Relaxed structures: ZrTa3Si4

Hydrostatic pressure was applied to ZrTa3Si4. The atoms and the lattice relaxed at each pressure.

ZrTa3Si4 (Pmm2), at 4 GPa, relaxed in LDA (VASP):
{"group": "Pmm2", "cell": {"a": 3.387, "b": 7.769, "c": 4.724}, "sites": [["Si", "2g", 0, 0.2566, 0.6057], ["Si", "2h", 0.5, 0.2505, 0.0916], ["Ta", "1a", 0, 0, 0.0037], ["Ta", "1b", 0, 0.5, 0.0032], ["Ta", "1d", 0.5, 0.5, 0.498], ["Zr", "1c", 0.5, 0, 0.5065]]}

ZrTa3Si4 (Pmm2), at 8 GPa, relaxed in LDA (VASP):
{"group": "Pmm2", "cell": {"a": 3.55, "b": 7.456, "c": 4.543}, "sites": [["Si", "2g", 0, 0.2554, 0.5512], ["Si", "2h", 0.5, 0.2522, 0.0508], ["Ta", "1a", 0, 0, 0.0504], ["Ta", "1b", 0, 0.5, 0.0506], ["Ta", "1d", 0.5, 0.5, 0.5506], ["Zr", "1c", 0.5, 0, 0.5504]]}

ZrTa3Si4 (Pmm2), at 12 GPa, relaxed in LDA (VASP):
{"group": "Pmm2", "cell": {"a": 3.532, "b": 7.422, "c": 4.504}, "sites": [["Si", "2g", 0, 0.2552, 0.5508], ["Si", "2h", 0.5, 0.2522, 0.0505], ["Ta", "1a", 0, 0, 0.0507], ["Ta", "1b", 0, 0.5, 0.0511], ["Ta", "1d", 0.5, 0.5, 0.551], ["Zr", "1c", 0.5, 0, 0.5507]]}
